Relaxed structures: MgCl2

In MgCl2, every Cl atom was replaced by F, Br or I. Each began in the structure of MgCl2, and the atoms and the lattice relaxed within its symmetry.

MgCl2 (I-42d), relaxed in N12 (VASP) (doubtful: it relaxed to a cell whose proportions differ from the given one's by over 8%):
{"group": "I-42d", "cell": {"a": 6.59, "c": 10.159}, "sites": [["Cl", "8d", 0.1582, 0.25, 0.125], ["Mg", "4a", 0, 0, 0]]}

MgCl2 (I-42d), relaxed in r2SCAN (our DFT code) (doubtful: it relaxed to a cell whose proportions differ from the given one's by over 8%):
{"group": "I-42d", "cell": {"a": 5.652, "c": 10.839}, "sites": [["Cl", "8d", 0.2295, 0.25, 0.125], ["Mg", "4a", 0, 0, 0]]}

MgF2 (Fd-3m), relaxed in PBEsol (our DFT code):
{"group": "Fd-3m", "origin": 2, "cell": {"a": 8.629}, "sites": [["F", "16c", 0, 0, 0], ["Mg", "8a", 0.125, 0.125, 0.125]]}

MgF2 (Fd-3m), relaxed in r2SCAN (our DFT code):
{"group": "Fd-3m", "origin": 2, "cell": {"a": 8.598}, "sites": [["F", "16d", 0, 0, 0.5], ["Mg", "8b", 0.125, 0.125, 0.625]]}

MgBr2 (I-42d), relaxed in PBEsol (our DFT code):
{"group": "I-42d", "cell": {"a": 6.037, "c": 10.988}, "sites": [["Br", "8d", 0.2413, 0.25, 0.125], ["Mg", "4a", 0, 0, 0]]}

MgI2 (I-42d), relaxed in PBEsol (our DFT code) (doubtful):
{"group": "I-42d", "cell": {"a": 6.389, "c": 11.975}, "sites": [["I", "8d", 0.2426, 0.25, 0.625], ["Mg", "4a", 0, 0, 0]]}

MgBr2 (I-42d), held on the lattice of MgCl2, relaxed in PBEsol (our DFT code):
{"group": "I-42d", "cell": {"a": 6.048, "c": 10.116}, "sites": [["Br", "8d", 0.2464, 0.25, 0.625], ["Mg", "4a", 0, 0, 0]]}

MgBr2 (I-42d), held on the lattice of MgCl2, relaxed in r2SCAN (our DFT code) (doubtful: it relaxed to a cell whose proportions differ from the given one's by over 8%):
{"group": "I-42d", "cell": {"a": 5.654, "c": 10.835}, "sites": [["Br", "8d", 0.2306, 0.25, 0.625], ["Mg", "4a", 0, 0, 0]]}
